Crystal record: Na2Mn5Si4O14 (P1)

The starting structure is that of Na2Cu5Si4O14 (P-1), with Cu replaced by Mn.

VASP relaxed the atoms and the lattice in PBE+U, with PBE PAW potentials (O, Na_pv, Si, Mn_pv), a 520 eV cutoff, Gaussian smearing of 0.05 eV, U = 3.9 eV on Mn d and 4×3×3 k-points along the computed cell's own vectors. r2SCAN was run once at that geometry, with no U, from the same starting spins. The spins are collinear and spin–orbit coupling is left out, so no moment has an orbital part. An atom's moment is the part within a sphere round it, so the atoms' moments needn't add up to the cell's. In a test, such moments on V to Ni lay typically 0.2 to 0.4 μB from measured ordered moments. In a test, a search of spin orders like the one below ended with antiparallel spins for three in four known antiferromagnets, and with parallel ones for seven in eight ferromagnets.

Computing times, on virtual CPUs of a shared server
Method | k-points | Work | Runs | Total CPU time
PBE+U (VASP) | 4×3×3 | 1 cell of 25 atoms, relaxed | 9 | 3.9 h
r2SCAN (VASP) | 4×3×3 | 1 cell of 25 atoms, fixed geometry | 1 | 47 min
A total includes any relaxation, mostly from another method's geometry, and further runs for band edges, spin states, other properties or references, whose cells and meshes can differ.

The relaxed crystal lies within 0.1 Å of the higher symmetry P-1. In a test of crystals so near a higher symmetry, about one in twenty had stopped over 1 meV per atom short of its minimum. The PBE+U formation energy is against the pure elements, each relaxed by the same method but with no U on Mn. It includes the fitted corrections of Wang et al. (2021) that the Materials Project uses: −0.687 eV for each O and −1.668 eV for each Mn. In a test on known compounds, such values lay typically 0.05 eV per atom from measured enthalpies, and over 0.18 in one case of ten. It doesn't show whether the crystal is stable against other compounds.

The crystal is triclinic (P1). Its 25-atom cell in POSCAR format:
Na2Mn5Si4O14
1.0
5.6304 -0.2715 -0.1483
2.4068 7.4548 -0.1087
0.0661 3.78 7.4985
O Na Si Mn
14 2 4 5
Direct
0.1657 0.1089 0.9312
0.0509 0.4912 0.7789
0.0786 0.8419 0.7368
0.924 0.1584 0.2636
0.2973 0.1834 0.4596
0.3992 0.2899 0.0694
0.9496 0.5096 0.2216
0.832 0.8919 0.0701
0.704 0.8199 0.5406
0.8153 0.2759 0.5165
0.4832 0.7062 0.2343
0.5151 0.2916 0.7652
0.1852 0.7235 0.4839
0.6027 0.7105 0.9301
0.2413 0.6107 0.0387
0.7589 0.3893 0.9603
0.7054 0.715 0.1122
0.0002 0.2767 0.3707
0.0007 0.7241 0.6297
0.294 0.2849 0.8881
0.8677 0.0743 0.7951
0.495 0.4967 0.4985
0.1323 0.9247 0.2058
0.4183 0.9014 0.68
0.5833 0.0995 0.3195

Spin moments in μB, in the same order of atoms:
PBE+U: 0.01 0.00 −0.01 0.01 0.02 0.02 0.00 0.00 0.00 0.04 0.00 0.03 −0.01 −0.02 0.00 0.00 0.00 0.00 0.00 0.01 4.61 4.62 −4.61 −4.59 4.59
r2SCAN: 0.01 0.00 −0.01 0.01 0.02 0.03 0.00 −0.01 0.00 0.06 0.00 0.06 −0.01 −0.03 0.00 0.00 −0.01 0.00 0.00 0.01 4.53 4.55 −4.52 −4.50 4.50

Property | Method and value
Net spin moment of the 25-atom cell | PBE+U gives 5.00 μB, r2SCAN gives 4.99 μB
Formation energy | PBE+U gives −2.646 eV/atom
Volume | PBE+U gives 12.83 Å³ per atom

In PBE+U the state given has antiparallel spins that don't cancel, and a gap at the computed k-points. Its spins started with sizes of 5 μB on Mn. The crystal was first relaxed from a start with parallel spins, and two other patterns of signs were then tried at that geometry. The lower lay 17 meV per atom of Mn below the first state, so it was relaxed in its turn and is the one given. The first had parallel spins, with a net moment of 25.00 μB for this cell. An order that wasn't tried may lie lower. The relaxation kept the symmetry of the atoms and their starting spins. Any distortions of under 0.02 Å were then averaged out. The crystal started in the space group P-1 and ended in P1. That change may belong to this one state at 0 K, and need not be seen in a sample.